Relaxed structures: In4GaAlSb6

The amount of Sn in In4GaAlSb6 was varied, by putting it in place of one In atom (site 2 of 4) in cells of 48 and 12 atoms. In each cell the atoms and the lattice relaxed.

In4GaAlSb6 (P3m1), relaxed in r2SCAN+SOC (our DFT code):
{"group": "P3m1", "cell": {"a": 4.542, "c": 22.271}, "sites": [["Al", "1a", 0, 0, 0.1665], ["Ga", "1a", 0, 0, 0.6662], ["In", "1b", "1/3", "2/3", 0.0028], ["In", "1b", "1/3", "2/3", 0.5033], ["In", "1c", "2/3", "1/3", 0.3314], ["In", "1c", "2/3", "1/3", 0.8307], ["Sb", "1a", 0, 0, 0.2863], ["Sb", "1a", 0, 0, 0.7858], ["Sb", "1b", "1/3", "2/3", 0.1304], ["Sb", "1b", "1/3", "2/3", 0.6306], ["Sb", "1c", "2/3", "1/3", 0.4582], ["Sb", "1c", "2/3", "1/3", 0.9577]]}

In4GaAlSb6 (P3m1), relaxed in SCAN+rVV10 (VASP):
{"group": "P3m1", "cell": {"a": 4.514, "c": 22.121}, "sites": [["Al", "1a", 0, 0, 0.1666], ["Ga", "1a", 0, 0, 0.6659], ["In", "1b", "1/3", "2/3", 0.0028], ["In", "1b", "1/3", "2/3", 0.5031], ["In", "1c", "2/3", "1/3", 0.332], ["In", "1c", "2/3", "1/3", 0.8306], ["Sb", "1a", 0, 0, 0.2869], ["Sb", "1a", 0, 0, 0.7856], ["Sb", "1b", "1/3", "2/3", 0.1303], ["Sb", "1b", "1/3", "2/3", 0.6303], ["Sb", "1c", "2/3", "1/3", 0.4584], ["Sb", "1c", "2/3", "1/3", 0.9575]]}

In4GaAlSb6 (P3m1), relaxed in HSE06 (our DFT code):
{"group": "P3m1", "cell": {"a": 4.536, "c": 22.258}, "sites": [["Al", "1a", 0, 0, 0.1665], ["Ga", "1a", 0, 0, 0.6669], ["In", "1b", "1/3", "2/3", 0.0028], ["In", "1b", "1/3", "2/3", 0.5026], ["In", "1c", "2/3", "1/3", 0.3311], ["In", "1c", "2/3", "1/3", 0.8311], ["Sb", "1a", 0, 0, 0.2864], ["Sb", "1a", 0, 0, 0.7865], ["Sb", "1b", "1/3", "2/3", 0.1303], ["Sb", "1b", "1/3", "2/3", 0.63], ["Sb", "1c", "2/3", "1/3", 0.4579], ["Sb", "1c", "2/3", "1/3", 0.958]]}

In4GaAlSb6 (P3m1), relaxed in LDA (CP2K):
{"group": "P3m1", "cell": {"a": 4.482, "c": 21.958}, "sites": [["Al", "1a", 0, 0, 0.1664], ["Ga", "1a", 0, 0, 0.6661], ["In", "1b", "1/3", "2/3", 0.0028], ["In", "1b", "1/3", "2/3", 0.5033], ["In", "1c", "2/3", "1/3", 0.3315], ["In", "1c", "2/3", "1/3", 0.8307], ["Sb", "1a", 0, 0, 0.2864], ["Sb", "1a", 0, 0, 0.7858], ["Sb", "1b", "1/3", "2/3", 0.1304], ["Sb", "1b", "1/3", "2/3", 0.6306], ["Sb", "1c", "2/3", "1/3", 0.4583], ["Sb", "1c", "2/3", "1/3", 0.9577]]}

Sn substituting for In (site 2 of 4) in In4GaAlSb6 (P3m1), 6.25% Sn, relaxed in r2SCAN (our DFT code):
{"group": "P3m1", "cell": {"a": 9.112, "c": 22.287}, "sites": [["Al", "1c", "2/3", "1/3", 0.165], ["Al", "3d", 0.1657, 0.3314, 0.165], ["Ga", "1c", "2/3", "1/3", 0.6656], ["Ga", "3d", 0.1668, 0.3336, 0.6664], ["In", "1a", 0, 0, 0.83], ["In", "1b", "1/3", "2/3", 0.0024], ["In", "1b", "1/3", "2/3", 0.5052], ["In", "3d", 0, 0.5, 0.83], ["In", "3d", 0.3331, 0.1666, 0.0015], ["In", "3d", 0.3359, 0.168, 0.5044], ["In", "3d", 0.5026, 0.0051, 0.3334], ["Sb", "1a", 0, 0, 0.459], ["Sb", "1a", 0, 0, 0.9571], ["Sb", "1b", "1/3", "2/3", 0.1312], ["Sb", "1b", "1/3", "2/3", 0.6319], ["Sb", "1c", "2/3", "1/3", 0.2849], ["Sb", "1c", "2/3", "1/3", 0.7855], ["Sb", "3d", 0.0002, 0.5001, 0.9574], ["Sb", "3d", 0.0011, 0.5006, 0.4594], ["Sb", "3d", 0.1666, 0.3333, 0.7859], ["Sb", "3d", 0.1691, 0.3383, 0.2859], ["Sb", "3d", 0.3323, 0.1662, 0.6314], ["Sb", "3d", 0.3336, 0.1668, 0.1297], ["Sn", "1a", 0, 0, 0.3309]]}

Sn substituting for In (site 2 of 4) in In4GaAlSb6 (P3m1), 6.25% Sn, relaxed in PBEsol (our DFT code):
{"group": "P3m1", "cell": {"a": 9.07, "c": 22.153}, "sites": [["Al", "1c", "2/3", "1/3", 0.1646], ["Al", "3d", 0.1657, 0.3314, 0.1647], ["Ga", "1c", "2/3", "1/3", 0.6653], ["Ga", "3d", 0.1668, 0.3336, 0.6662], ["In", "1a", 0, 0, 0.8301], ["In", "1b", "1/3", "2/3", 0.0025], ["In", "1b", "1/3", "2/3", 0.5053], ["In", "3d", 0.3332, 0.1666, 0.0015], ["In", "3d", 0.3358, 0.1679, 0.5043], ["In", "3d", 0.5, 0, 0.8301], ["In", "3d", 0.5026, 0.0052, 0.3334], ["Sb", "1a", 0, 0, 0.4592], ["Sb", "1a", 0, 0, 0.9572], ["Sb", "1b", "1/3", "2/3", 0.1313], ["Sb", "1b", "1/3", "2/3", 0.6321], ["Sb", "1c", "2/3", "1/3", 0.2849], ["Sb", "1c", "2/3", "1/3", 0.7855], ["Sb", "3d", 0.0002, 0.5001, 0.9574], ["Sb", "3d", 0.0012, 0.5006, 0.4596], ["Sb", "3d", 0.1666, 0.3332, 0.786], ["Sb", "3d", 0.1695, 0.3389, 0.2858], ["Sb", "3d", 0.3323, 0.1661, 0.6316], ["Sb", "3d", 0.3337, 0.1668, 0.1296], ["Sn", "1a", 0, 0, 0.3309]]}

Sn substituting for In (site 2 of 4) in In4GaAlSb6 (P3m1), 6.25% Sn, relaxed in r2SCAN+SOC (our DFT code):
{"group": "P3m1", "cell": {"a": 9.111, "c": 22.286}, "sites": [["Al", "1c", "2/3", "1/3", 0.165], ["Al", "3d", 0.1658, 0.3315, 0.165], ["Ga", "1c", "2/3", "1/3", 0.6656], ["Ga", "3d", 0.1668, 0.3337, 0.6664], ["In", "1a", 0, 0, 0.83], ["In", "1b", "1/3", "2/3", 0.0023], ["In", "1b", "1/3", "2/3", 0.5052], ["In", "3d", 0.3331, 0.1666, 0.0015], ["In", "3d", 0.3359, 0.168, 0.5044], ["In", "3d", 0.5, 0, 0.8301], ["In", "3d", 0.5025, 0.005, 0.3334], ["Sb", "1a", 0, 0, 0.459], ["Sb", "1a", 0, 0, 0.9572], ["Sb", "1b", "1/3", "2/3", 0.1311], ["Sb", "1b", "1/3", "2/3", 0.6319], ["Sb", "1c", "2/3", "1/3", 0.285], ["Sb", "1c", "2/3", "1/3", 0.7855], ["Sb", "3d", 0.0001, 0.5001, 0.9574], ["Sb", "3d", 0.0011, 0.5006, 0.4594], ["Sb", "3d", 0.1666, 0.3333, 0.786], ["Sb", "3d", 0.1692, 0.3383, 0.2859], ["Sb", "3d", 0.3323, 0.1662, 0.6314], ["Sb", "3d", 0.3336, 0.1668, 0.1297], ["Sn", "1a", 0, 0, 0.3309]]}

Sn substituting for In (site 2 of 4) in In4GaAlSb6 (P3m1), 6.25% Sn, relaxed in SCAN+rVV10 (VASP):
{"group": "P3m1", "cell": {"a": 9.056, "c": 22.095}, "sites": [["Al", "1c", "2/3", "1/3", 0.167], ["Al", "3d", 0.1658, 0.3315, 0.1643], ["Ga", "1c", "2/3", "1/3", 0.6642], ["Ga", "3d", 0.1665, 0.3329, 0.6664], ["In", "1a", 0, 0, 0.8313], ["In", "1b", "1/3", "2/3", 0.0012], ["In", "1b", "1/3", "2/3", 0.5071], ["In", "3d", 0.3338, 0.1669, 0.0015], ["In", "3d", 0.3349, 0.1674, 0.5036], ["In", "3d", 0.5, 0.0001, 0.8294], ["In", "3d", 0.5009, 0.0017, 0.3339], ["Sb", "1a", 0, 0, 0.4589], ["Sb", "1a", 0, 0, 0.9582], ["Sb", "1b", "1/3", "2/3", 0.1302], ["Sb", "1b", "1/3", "2/3", 0.6335], ["Sb", "1c", "2/3", "1/3", 0.2875], ["Sb", "1c", "2/3", "1/3", 0.7848], ["Sb", "3d", 0.0027, 0.5013, 0.4601], ["Sb", "3d", 0.1661, 0.3322, 0.7864], ["Sb", "3d", 0.1697, 0.3394, 0.2856], ["Sb", "3d", 0.3319, 0.1659, 0.6309], ["Sb", "3d", 0.3348, 0.1674, 0.1297], ["Sb", "3d", 0.5001, 0.0003, 0.9569], ["Sn", "1a", 0, 0, 0.3305]]}

Sn substituting for In (site 2 of 4) in In4GaAlSb6 (P3m1), 6.25% Sn, relaxed in HSE06 (our DFT code):
{"group": "P3m1", "cell": {"a": 9.088, "c": 22.327}, "sites": [["Al", "1c", "2/3", "1/3", 0.1655], ["Al", "3d", 0.1664, 0.3329, 0.1653], ["Ga", "1c", "2/3", "1/3", 0.6667], ["Ga", "3d", 0.1666, 0.3331, 0.6666], ["In", "1a", 0, 0, 0.8305], ["In", "1b", "1/3", "2/3", 0.0022], ["In", "1b", "1/3", "2/3", 0.5044], ["In", "3d", 0.3335, 0.1667, 0.0019], ["In", "3d", 0.3353, 0.1676, 0.5042], ["In", "3d", 0.5001, 0.0002, 0.8306], ["In", "3d", 0.5018, 0.0035, 0.3328], ["Sb", "1a", 0, 0, 0.4595], ["Sb", "1a", 0, 0, 0.9575], ["Sb", "1b", "1/3", "2/3", 0.1299], ["Sb", "1b", "1/3", "2/3", 0.6311], ["Sb", "1c", "2/3", "1/3", 0.2854], ["Sb", "1c", "2/3", "1/3", 0.7862], ["Sb", "3d", 0.0002, 0.5001, 0.9575], ["Sb", "3d", 0.0006, 0.5003, 0.4589], ["Sb", "3d", 0.1667, 0.3334, 0.7862], ["Sb", "3d", 0.1697, 0.3393, 0.2855], ["Sb", "3d", 0.3332, 0.1666, 0.6309], ["Sb", "3d", 0.3334, 0.1667, 0.1296], ["Sn", "1a", 0, 0, 0.3308]]}

Sn substituting for In (site 2 of 4) in In4GaAlSb6 (P3m1), 6.25% Sn, relaxed in LDA (CP2K):
{"group": "P3m1", "cell": {"a": 8.99, "c": 21.956}, "sites": [["Al", "1c", "2/3", "1/3", 0.1648], ["Al", "3d", 0.1656, 0.3312, 0.165], ["Ga", "1c", "2/3", "1/3", 0.6652], ["Ga", "3d", 0.1668, 0.3336, 0.6661], ["In", "1a", 0, 0, 0.83], ["In", "1b", "1/3", "2/3", 0.0026], ["In", "1b", "1/3", "2/3", 0.5052], ["In", "3d", 0, 0.5, 0.8301], ["In", "3d", 0.3331, 0.1666, 0.0015], ["In", "3d", 0.3356, 0.1678, 0.5042], ["In", "3d", 0.5026, 0.0052, 0.3334], ["Sb", "1a", 0, 0, 0.4589], ["Sb", "1a", 0, 0, 0.9572], ["Sb", "1b", "1/3", "2/3", 0.1315], ["Sb", "1b", "1/3", "2/3", 0.632], ["Sb", "1c", "2/3", "1/3", 0.2849], ["Sb", "1c", "2/3", "1/3", 0.7855], ["Sb", "3d", 0.0003, 0.5002, 0.9575], ["Sb", "3d", 0.0012, 0.5006, 0.4596], ["Sb", "3d", 0.1666, 0.3332, 0.786], ["Sb", "3d", 0.169, 0.338, 0.2861], ["Sb", "3d", 0.3322, 0.1661, 0.6314], ["Sb", "3d", 0.3337, 0.1668, 0.1296], ["Sn", "1a", 0, 0, 0.3309]]}

Sn substituting for In (site 2 of 4) in In4GaAlSb6 (P3m1), 25% Sn, relaxed in r2SCAN (our DFT code):
12
Lattice="2.292 3.9699 0 -4.584 0 0 0 0 22.399" pbc="T T T"
In 0 0 0.013
Sb 0 0 2.885
Al 0 2.647 3.631
Sb 0 2.647 6.337
Sn -2.292 1.323 7.441
Sb -2.292 1.323 10.339
In 0 0 11.347
Sb 0 0 14.181
Ga 0 2.647 14.958
Sb 0 2.647 17.624
In -2.292 1.323 18.6
Sb -2.292 1.323 21.438

Sn substituting for In (site 2 of 4) in In4GaAlSb6 (P3m1), 25% Sn, relaxed in PBEsol (our DFT code):
12
Lattice="2.2804 3.9498 0 -4.5609 0 0 0 0 22.2604" pbc="T T T"
In 0 0 0.014
Sb 0 0 2.869
Al 0 2.633 3.602
Sb 0 2.633 6.298
Sn -2.28 1.317 7.401
Sb -2.28 1.317 10.279
In 0 0 11.278
Sb 0 0 14.094
Ga 0 2.633 14.858
Sb 0 2.633 17.514
In -2.28 1.317 18.484
Sb -2.28 1.317 21.305

Sn substituting for In (site 2 of 4) in In4GaAlSb6 (P3m1), 25% Sn, relaxed in r2SCAN+SOC (our DFT code):
12
Lattice="2.2917 3.9693 0 -4.5834 0 0 0 0 22.3983" pbc="T T T"
In 0 0 0.013
Sb 0 0 2.884
Al 0 2.646 3.63
Sb 0 2.646 6.335
Sn -2.292 1.323 7.442
Sb -2.292 1.323 10.34
In 0 0 11.348
Sb 0 0 14.181
Ga 0 2.646 14.958
Sb 0 2.646 17.625
In -2.292 1.323 18.6
Sb -2.292 1.323 21.437

Sn substituting for In (site 2 of 4) in In4GaAlSb6 (P3m1), 25% Sn, relaxed in SCAN+rVV10 (VASP):
12
Lattice="2.2772 3.9442 0 -4.5544 0 0 0 0 22.2216" pbc="T T T"
Sb 0 0 2.852
Al 0 2.629 3.607
Sb 0 2.629 6.308
Sn -2.277 1.315 7.412
Sb -2.277 1.315 10.288
In 0 0 11.274
Sb 0 0 14.074
Ga 0 2.629 14.821
Sb 0 2.629 17.472
In -2.277 1.315 18.428
Sb -2.277 1.315 21.247
In 0 0 22.213

Sn substituting for In (site 2 of 4) in In4GaAlSb6 (P3m1), 25% Sn, relaxed in LDA (CP2K):
12
Lattice="2.2615 3.9171 0 -4.523 0 0 0 0 22.0157" pbc="T T T"
In 0 0 0.019
Sb 0 0 2.851
Al 0 2.611 3.581
Sb 0 2.611 6.253
Sn -2.262 1.306 7.313
Sb -2.262 1.306 10.152
In 0 0 11.136
Sb 0 0 13.927
Ga 0 2.611 14.685
Sb 0 2.611 17.318
In -2.262 1.306 18.279
Sb -2.262 1.306 21.076
